Relaxed structures: Ga7N2P4As

In Ga7N2P4As, every Ga atom was replaced by Al or In. Each began in the structure of Ga7N2P4As, and the atoms and the lattice relaxed within its symmetry.

Ga7N2P4As (R3m), relaxed in PBEsol:
{"group": "R3m", "cell": {"a": 3.693, "c": 63.561}, "sites": [["As", "3a", 0, 0, 0.6821], ["Ga", "3a", 0, 0, 0.1432], ["Ga", "3a", 0, 0, 0.2829], ["Ga", "3a", 0, 0, 0.426], ["Ga", "3a", 0, 0, 0.5657], ["Ga", "3a", 0, 0, 0.7206], ["Ga", "3a", 0, 0, 0.8602], ["Ga", "3a", 0, 0, 0.9998], ["N", "3a", 0, 0, 0.3952], ["N", "3a", 0, 0, 0.535], ["P", "3a", 0, 0, 0.1064], ["P", "3a", 0, 0, 0.2462], ["P", "3a", 0, 0, 0.8233], ["P", "3a", 0, 0, 0.9632]]}

Ga7N2P4As (R3m), relaxed in r2SCAN+D3(BJ)-ATM:
{"group": "R3m", "cell": {"a": 3.69, "c": 63.378}, "sites": [["As", "3a", 0, 0, 0.682], ["Ga", "3a", 0, 0, 0.1432], ["Ga", "3a", 0, 0, 0.283], ["Ga", "3a", 0, 0, 0.426], ["Ga", "3a", 0, 0, 0.5658], ["Ga", "3a", 0, 0, 0.7204], ["Ga", "3a", 0, 0, 0.8602], ["Ga", "3a", 0, 0, 0], ["N", "3a", 0, 0, 0.3951], ["N", "3a", 0, 0, 0.5351], ["P", "3a", 0, 0, 0.1064], ["P", "3a", 0, 0, 0.2463], ["P", "3a", 0, 0, 0.8232], ["P", "3a", 0, 0, 0.9633]]}

Al7N2P4As (R3m), relaxed in PBEsol:
{"group": "R3m", "cell": {"a": 3.666, "c": 63.766}, "sites": [["Al", "3a", 0, 0, 0.1393], ["Al", "3a", 0, 0, 0.2788], ["Al", "3a", 0, 0, 0.4354], ["Al", "3a", 0, 0, 0.575], ["Al", "3a", 0, 0, 0.7173], ["Al", "3a", 0, 0, 0.8569], ["Al", "3a", 0, 0, 0.9997], ["As", "3a", 0, 0, 0.3169], ["N", "3a", 0, 0, 0.4651], ["N", "3a", 0, 0, 0.6047], ["P", "3a", 0, 0, 0.0365], ["P", "3a", 0, 0, 0.1762], ["P", "3a", 0, 0, 0.7542], ["P", "3a", 0, 0, 0.8938]]}

Al7N2P4As (R3m), relaxed in r2SCAN+D3(BJ)-ATM:
{"group": "R3m", "cell": {"a": 3.664, "c": 63.489}, "sites": [["Al", "3a", 0, 0, 0.1394], ["Al", "3a", 0, 0, 0.2792], ["Al", "3a", 0, 0, 0.4353], ["Al", "3a", 0, 0, 0.575], ["Al", "3a", 0, 0, 0.7172], ["Al", "3a", 0, 0, 0.8569], ["Al", "3a", 0, 0, 0.9995], ["As", "3a", 0, 0, 0.3171], ["N", "3a", 0, 0, 0.4649], ["N", "3a", 0, 0, 0.6047], ["P", "3a", 0, 0, 0.0364], ["P", "3a", 0, 0, 0.1762], ["P", "3a", 0, 0, 0.7541], ["P", "3a", 0, 0, 0.8939]]}

In7N2P4As (R3m), relaxed in PBEsol:
{"group": "R3m", "cell": {"a": 3.994, "c": 69.192}, "sites": [["As", "3a", 0, 0, 0.3176], ["In", "3a", 0, 0, 0.0002], ["In", "3a", 0, 0, 0.1398], ["In", "3a", 0, 0, 0.2795], ["In", "3a", 0, 0, 0.4341], ["In", "3a", 0, 0, 0.5739], ["In", "3a", 0, 0, 0.7171], ["In", "3a", 0, 0, 0.8569], ["N", "3a", 0, 0, 0.4654], ["N", "3a", 0, 0, 0.6053], ["P", "3a", 0, 0, 0.0366], ["P", "3a", 0, 0, 0.1766], ["P", "3a", 0, 0, 0.7535], ["P", "3a", 0, 0, 0.8934]]}

In7N2P4As (R3m), relaxed in r2SCAN+D3(BJ)-ATM:
{"group": "R3m", "cell": {"a": 3.999, "c": 69.175}, "sites": [["As", "3a", 0, 0, 0.6823], ["In", "3a", 0, 0, 0.1431], ["In", "3a", 0, 0, 0.2829], ["In", "3a", 0, 0, 0.4261], ["In", "3a", 0, 0, 0.5659], ["In", "3a", 0, 0, 0.7204], ["In", "3a", 0, 0, 0.8601], ["In", "3a", 0, 0, 0.9999], ["N", "3a", 0, 0, 0.3947], ["N", "3a", 0, 0, 0.5346], ["P", "3a", 0, 0, 0.1065], ["P", "3a", 0, 0, 0.2465], ["P", "3a", 0, 0, 0.8234], ["P", "3a", 0, 0, 0.9635]]}

Al7N2P4As (R3m), held on the lattice of Ga7N2P4As, relaxed in r2SCAN:
{"group": "R3m", "cell": {"a": 3.703, "c": 63.558}, "sites": [["Al", "3a", 0, 0, 0.1394], ["Al", "3a", 0, 0, 0.2792], ["Al", "3a", 0, 0, 0.4352], ["Al", "3a", 0, 0, 0.5749], ["Al", "3a", 0, 0, 0.7171], ["Al", "3a", 0, 0, 0.8569], ["Al", "3a", 0, 0, 0.9995], ["As", "3a", 0, 0, 0.3173], ["N", "3a", 0, 0, 0.4649], ["N", "3a", 0, 0, 0.6046], ["P", "3a", 0, 0, 0.0365], ["P", "3a", 0, 0, 0.1764], ["P", "3a", 0, 0, 0.7542], ["P", "3a", 0, 0, 0.894]]}

Al7N2P4As (R3m), held on the lattice of Ga7N2P4As, relaxed in PBEsol:
{"group": "R3m", "cell": {"a": 3.693, "c": 63.561}, "sites": [["Al", "3a", 0, 0, 0.1393], ["Al", "3a", 0, 0, 0.2788], ["Al", "3a", 0, 0, 0.4353], ["Al", "3a", 0, 0, 0.5749], ["Al", "3a", 0, 0, 0.7172], ["Al", "3a", 0, 0, 0.8568], ["Al", "3a", 0, 0, 0.9996], ["As", "3a", 0, 0, 0.3171], ["N", "3a", 0, 0, 0.4651], ["N", "3a", 0, 0, 0.6047], ["P", "3a", 0, 0, 0.0366], ["P", "3a", 0, 0, 0.1763], ["P", "3a", 0, 0, 0.7543], ["P", "3a", 0, 0, 0.8939]]}

Al7N2P4As (R3m), held on the lattice of Ga7N2P4As, relaxed in r2SCAN+D3(BJ)-ATM:
{"group": "R3m", "cell": {"a": 3.69, "c": 63.378}, "sites": [["Al", "3a", 0, 0, 0.1394], ["Al", "3a", 0, 0, 0.2792], ["Al", "3a", 0, 0, 0.4352], ["Al", "3a", 0, 0, 0.5749], ["Al", "3a", 0, 0, 0.7171], ["Al", "3a", 0, 0, 0.8569], ["Al", "3a", 0, 0, 0.9995], ["As", "3a", 0, 0, 0.3173], ["N", "3a", 0, 0, 0.4649], ["N", "3a", 0, 0, 0.6047], ["P", "3a", 0, 0, 0.0365], ["P", "3a", 0, 0, 0.1763], ["P", "3a", 0, 0, 0.7542], ["P", "3a", 0, 0, 0.894]]}
